In4Ga4Sb7As (Pm)

In4Ga4Sb7As was modelled from InGaSb2 (R3m; itself made from GaSb by substitution) by replacing 12.5% of the Sb by As in an ordered pattern.

How was it computed?
PBE: plane-wave DFT (VASP), gave the structure
PET-MAD-S 1.6: machine-learned potential, relaxed for itself

Computing times, on virtual CPUs of a shared server
Method | k-points | One run
PBE (VASP) | 7×4×2 | 2.4 min on 8 CPUs
PET-MAD-S 1.6 | n/a | under 1 s on 1 CPU
One run is the wall time to compute the 16-atom cell from scratch, at fixed geometry with those k-points, plus any analysis of its bands, orbitals and charges, which differs between methods.

The density of states is a broadened average over interpolated bands, and can be 20% or more from the value at the Fermi level itself.

Where are the atoms?
The crystal is monoclinic (Pm). Its primitive cell in extended XYZ format, in Å:
16
Lattice="-2.2557 -3.907 0 -6.759 3.9023 0.0032 2.2582 -1.3038 -14.7513" pbc="T T T"
Ga -4.408 2.545 -14.726
Ga -2.328 -1.261 -14.74
Ga 0.004 -0.002 -11.211
Ga -4.511 0 -11.163
In -4.518 2.608 -3.425
In -2.248 -1.307 -3.58
In 0.007 -2.609 -7.426
In -2.253 1.301 -7.427
As -4.507 2.602 -0.724
Sb -2.244 -1.309 -0.742
Sb -6.736 1.284 -4.566
Sb -2.281 1.317 -4.583
Sb 0.004 -0.002 -8.501
Sb -4.502 -0.006 -8.486
Sb -4.486 2.59 -12.026
Sb -2.272 -1.293 -12.033

What does the calculation predict?
Formation energy (eV/atom): PBE gives −0.123, PET-MAD-S 1.6 gives −0.217
Volume per atom (Å³): PBE gives 32.46, PET-MAD-S 1.6 gives 31.16
Bulk modulus (GPa): PET-MAD-S 1.6 gives 46
Density of states within 0.4 eV of E_F (states/eV per atom): PBE gives 0.08

It has no band gap in PBE.

What is known of its stability?
At 0 K, PET-MAD-S 1.6 finds no imaginary vibration in a supercell of 32 atoms. Its PBE energy of mixing from InGaSb2 and InGaAs2 in the R3m structure is +18 meV/atom.